Relaxed structures: MgAg2Sn

In MgAg2Sn, every Ag atom was replaced by Cu, Cd or Au. Each began in the structure of MgAg2Sn, and the atoms and the lattice relaxed within its symmetry.

MgAg2Sn (P4/mmm), relaxed in LAK (VASP):
{"group": "P4/mmm", "cell": {"a": 4.356, "c": 4.42}, "sites": [["Ag", "2e", 0, 0.5, 0.5], ["Mg", "1a", 0, 0, 0], ["Sn", "1c", 0.5, 0.5, 0]]}

MgAg2Sn (P4/mmm), relaxed in MS1 (VASP):
{"group": "P4/mmm", "cell": {"a": 4.303, "c": 4.112}, "sites": [["Ag", "2e", 0, 0.5, 0.5], ["Mg", "1a", 0, 0, 0], ["Sn", "1c", 0.5, 0.5, 0]]}

MgAg2Sn (P4/mmm), relaxed in WC (SIESTA):
{"group": "P4/mmm", "cell": {"a": 4.314, "c": 4.126}, "sites": [["Ag", "2e", 0, 0.5, 0.5], ["Mg", "1a", 0, 0, 0], ["Sn", "1c", 0.5, 0.5, 0]]}

MgCu2Sn (P4/mmm), unstable to distortion according to a learned potential, relaxed in PBEsol (VASP):
{"group": "P4/mmm", "cell": {"a": 4.173, "c": 3.662}, "sites": [["Cu", "2e", 0, 0.5, 0.5], ["Mg", "1a", 0, 0, 0], ["Sn", "1c", 0.5, 0.5, 0]]}

MgCu2Sn (P4/mmm), unstable to distortion according to a learned potential, relaxed in LDA (ABINIT):
{"group": "P4/mmm", "cell": {"a": 4.118, "c": 3.615}, "sites": [["Cu", "2e", 0, 0.5, 0.5], ["Mg", "1a", 0, 0, 0], ["Sn", "1c", 0.5, 0.5, 0]]}

MgCu2Sn (P4/mmm), unstable to distortion according to a learned potential, relaxed in MS1 (VASP):
{"group": "P4/mmm", "cell": {"a": 4.186, "c": 3.651}, "sites": [["Cu", "2e", 0, 0.5, 0.5], ["Mg", "1a", 0, 0, 0], ["Sn", "1c", 0.5, 0.5, 0]]}

MgCd2Sn (P4/mmm), relaxed in r2SCAN (VASP):
{"group": "P4/mmm", "cell": {"a": 4.439, "c": 4.586}, "sites": [["Cd", "2e", 0, 0.5, 0.5], ["Mg", "1a", 0, 0, 0], ["Sn", "1c", 0.5, 0.5, 0]]}

MgCd2Sn (P4/mmm), relaxed in PBEsol (VASP):
{"group": "P4/mmm", "cell": {"a": 4.409, "c": 4.553}, "sites": [["Cd", "2e", 0, 0.5, 0.5], ["Mg", "1a", 0, 0, 0], ["Sn", "1c", 0.5, 0.5, 0]]}

MgCd2Sn (P4/mmm), relaxed in LDA (ABINIT):
{"group": "P4/mmm", "cell": {"a": 4.353, "c": 4.491}, "sites": [["Cd", "2e", 0, 0.5, 0.5], ["Mg", "1a", 0, 0, 0], ["Sn", "1c", 0.5, 0.5, 0]]}

MgCd2Sn (P4/mmm), relaxed in LAK (VASP):
{"group": "P4/mmm", "cell": {"a": 4.536, "c": 4.718}, "sites": [["Cd", "2e", 0, 0.5, 0.5], ["Mg", "1a", 0, 0, 0], ["Sn", "1c", 0.5, 0.5, 0]]}

MgCd2Sn (P4/mmm), relaxed in MS1 (VASP):
{"group": "P4/mmm", "cell": {"a": 4.449, "c": 4.518}, "sites": [["Cd", "2e", 0, 0.5, 0.5], ["Mg", "1a", 0, 0, 0], ["Sn", "1c", 0.5, 0.5, 0]]}

MgCd2Sn (P4/mmm), relaxed in WC (SIESTA):
{"group": "P4/mmm", "cell": {"a": 4.409, "c": 4.557}, "sites": [["Cd", "2e", 0, 0.5, 0.5], ["Mg", "1a", 0, 0, 0], ["Sn", "1c", 0.5, 0.5, 0]]}

MgAu2Sn (P4/mmm), relaxed in r2SCAN (VASP):
{"group": "P4/mmm", "cell": {"a": 4.44, "c": 3.9}, "sites": [["Au", "2e", 0, 0.5, 0.5], ["Mg", "1a", 0, 0, 0], ["Sn", "1c", 0.5, 0.5, 0]]}

MgAu2Sn (P4/mmm), relaxed in PBEsol (VASP):
{"group": "P4/mmm", "cell": {"a": 4.425, "c": 3.856}, "sites": [["Au", "2e", 0, 0.5, 0.5], ["Mg", "1a", 0, 0, 0], ["Sn", "1c", 0.5, 0.5, 0]]}

MgAu2Sn (P4/mmm), relaxed in LDA (ABINIT):
{"group": "P4/mmm", "cell": {"a": 4.375, "c": 3.835}, "sites": [["Au", "2e", 0, 0.5, 0.5], ["Mg", "1a", 0, 0, 0], ["Sn", "1c", 0.5, 0.5, 0]]}

MgAu2Sn (P4/mmm), relaxed in MS1 (VASP):
{"group": "P4/mmm", "cell": {"a": 4.416, "c": 3.839}, "sites": [["Au", "2e", 0, 0.5, 0.5], ["Mg", "1a", 0, 0, 0], ["Sn", "1c", 0.5, 0.5, 0]]}

MgCd2Sn (P4/mmm), held on the lattice of MgAg2Sn, relaxed in r2SCAN (VASP):
{"group": "P4/mmm", "cell": {"a": 4.283, "c": 4.222}, "sites": [["Cd", "2e", 0, 0.5, 0.5], ["Mg", "1a", 0, 0, 0], ["Sn", "1c", 0.5, 0.5, 0]]}

MgCd2Sn (P4/mmm), held on the lattice of MgAg2Sn, relaxed in PBEsol (VASP):
{"group": "P4/mmm", "cell": {"a": 4.277, "c": 4.131}, "sites": [["Cd", "2e", 0, 0.5, 0.5], ["Mg", "1a", 0, 0, 0], ["Sn", "1c", 0.5, 0.5, 0]]}

MgCd2Sn (P4/mmm), held on the lattice of MgAg2Sn, relaxed in LDA (ABINIT):
{"group": "P4/mmm", "cell": {"a": 4.224, "c": 4.083}, "sites": [["Cd", "2e", 0, 0.5, 0.5], ["Mg", "1a", 0, 0, 0], ["Sn", "1c", 0.5, 0.5, 0]]}

MgCd2Sn (P4/mmm), held on the lattice of MgAg2Sn, relaxed in MS1 (VASP):
{"group": "P4/mmm", "cell": {"a": 4.303, "c": 4.112}, "sites": [["Cd", "2e", 0, 0.5, 0.5], ["Mg", "1a", 0, 0, 0], ["Sn", "1c", 0.5, 0.5, 0]]}
